Orthorhombic LiFe5O4F8 from first principles

The starting structure is Materials Project mp-1176720.

Method
VASP relaxed the atoms and the lattice in PBE+U, with PBE PAW potentials (Li_sv, O, F, Fe_pv), a 520 eV cutoff, Gaussian smearing of 0.05 eV, U = 5.3 eV on Fe d and 5×5×3 k-points along the computed cell's own vectors. r2SCAN was run once at that geometry, with no U, from the same starting spins. The spins are collinear and spin–orbit coupling is left out, so no moment has an orbital part. An atom's moment is the part within a sphere round it, so the atoms' moments needn't add up to the cell's. In a test, such moments on V to Ni lay typically 0.2 to 0.4 μB from measured ordered moments. In a test, a search of spin orders like the one below ended with antiparallel spins for three in four known antiferromagnets, and with parallel ones for seven in eight ferromagnets.

Computing times, on virtual CPUs of a shared Intel Xeon server
Method | k-points | Work | Runs | Total CPU time
PBE+U (VASP) | 5×5×3 | 1 cell of 18 atoms, relaxed | 6 | 94 min
r2SCAN (VASP) | 5×5×3 | 1 cell of 18 atoms, fixed geometry | 1 | 61 min
A total includes any relaxation, mostly from another method's geometry, and further runs for band edges, spin states, other properties or references, whose cells and meshes can differ.

The PBE+U formation energy is against the pure elements, each relaxed by the same method but with no U on Fe. It includes the fitted corrections of Wang et al. (2021) that the Materials Project uses: −0.687 eV for each O, −0.462 eV for each F and −2.256 eV for each Fe. In a test on known compounds, such values lay typically 0.05 eV per atom from measured enthalpies, and over 0.18 in one case of ten. It doesn't show whether the crystal is stable against other compounds.

Structure
The crystal is orthorhombic (Cmmm). Its 18-atom cell in fractional coordinates:
a, b, c = 4.697, 4.697, 9.154 Å; α, β, γ = 90°, 90°, 93.9°
Li 0 0 0
O 0.2976 0.2976 0.3344
O 0.2976 0.2976 0.6656
O 0.7024 0.7024 0.3344
O 0.7024 0.7024 0.6656
F 0.1936 0.8064 0.5
F 0.2017 0.7983 0.8335
F 0.2017 0.7983 0.1665
F 0.3073 0.3073 0
F 0.6927 0.6927 0
F 0.7983 0.2017 0.1665
F 0.7983 0.2017 0.8335
F 0.8064 0.1936 0.5
Fe 0 0 0.3241
Fe 0 0 0.6759
Fe 0.5 0.5 0.5
Fe 0.5 0.5 0.8207
Fe 0.5 0.5 0.1793

Spin moments in μB, in the same order of atoms:
PBE+U: 0.00 0.12 0.12 0.12 0.12 −0.04 −0.01 −0.01 0.09 0.09 −0.01 −0.01 −0.04 −4.30 −4.30 4.30 4.32 4.32
r2SCAN: 0.00 0.15 0.15 0.15 0.15 −0.05 −0.02 −0.02 0.11 0.11 −0.02 −0.02 −0.05 −4.10 −4.10 4.09 4.14 4.14

Results
Net spin moment of the 18-atom cell: PBE+U gives 5.00 μB, r2SCAN gives 5.00 μB
Formation energy: PBE+U gives −2.365 eV/atom
Volume: PBE+U gives 11.19 Å³ per atom

In PBE+U the state given has antiparallel spins that don't cancel, and a gap at the computed k-points. Its spins started with sizes of 5 μB on Fe. The crystal was first relaxed from a start with parallel spins, and two other patterns of signs were then tried at that geometry. The lower lay 148 meV per atom of Fe below the first state, so it was relaxed in its turn and is the one given. The first had parallel spins, with a net moment of 25.00 μB for this cell. An order that wasn't tried may lie lower. The relaxation kept the symmetry of the atoms and their starting spins. Any distortions of under 0.02 Å were then averaged out.